Tetragonal PtAg2In from first principles

PtAg2In was built from PtAu2In (Imm2) by replacing Au by Ag.

Structure relaxed by r2SCAN in our DFT code. Relaxed separately: the hybrid HSE06 (our DFT code).

Computing times, on virtual CPUs of a shared AMD EPYC server
Method | k-points | One run
r2SCAN (our DFT code) | 12×12×12 | 90 s on 1 CPU
mBEEF (VASP) | 12×12×12 | not given
r2SCAN+SOC (our DFT code) | 12×12×12 | 2.1 min on 1 CPU
HSE06 (our DFT code) | 10×10×10 | 46 s on 8 CPUs
HSEsol+SOC (our DFT code) | 10×10×10 | 2.8 min on 16 CPUs
One run is the wall time to compute the 4-atom cell from scratch, at fixed geometry with those k-points, plus any analysis of its bands, orbitals and charges, which differs between methods.

The plasma energy is the unscreened one, from the bands' slopes on the Fermi surface, which was sampled on a fine grid of its own, and not on the k-mesh. It is not the plasmon's energy, which is shifted by transitions between bands. Among metals that have been measured, Drude fits to optical data mostly come within 10% of such values for simple and noble metals. They are up to about 40% lower for transition metals and their compounds, and lower still for strongly correlated ones. The mean over directions is a root mean square. Spin-orbit coupling can matter with Pt: in tests on metals with 5d elements, it lowered the plasma energy by 5% typically and 17% at most. The resistivity is only the part that phonons cause in a perfect, ordered crystal, by the Boltzmann equation with harmonic phonons and no thermal expansion. In tests, half of 74 compounds measured 1.1 to 2 times r2SCAN's value, or 1.2 to 2.1 times PBEsol's, in part from their defects. A quarter measured more, carbides often several times as much, and a few about a third less than was computed. Spin-orbit coupling is left out, and can matter with Pt: in tests with Ta, W, Re, Ir and Pt, leaving it out put the resistivity 4 to 36% low. The mean over directions is the inverse of the mean conductivity, and is near a polycrystal's value. HSE06 tends to make a metal's bands too wide and its moments too large, so a GGA is often nearer to measurement.

The crystal is tetragonal (I-4m2). Its primitive cell in fractional coordinates:
a, b, c = 4.822, 4.822, 4.822 Å; α, β, γ = 126.73°, 126.73°, 78.69°
In 0.2466 0.7466 0.5
Pt 0.4966 0.4966 0
Ag 0.9966 0.9966 0
Ag 0.7466 0.2466 0.5

Property | r2SCAN | HSE06
Formation energy (eV/atom) | −0.217 | −0.258
Volume per atom (Å³) | 17.43 | 17.54
Resistivity from phonons at 300 K (mean over directions), in μΩ cm | 5.91 | n/a
Drude plasma energy (mean over directions), in eV | 7.93 | n/a

It has no band gap in r2SCAN. It has none in HSE06 or HSEsol+SOC either.

At 0 K, r2SCAN finds no imaginary vibration in a supercell of 500 atoms.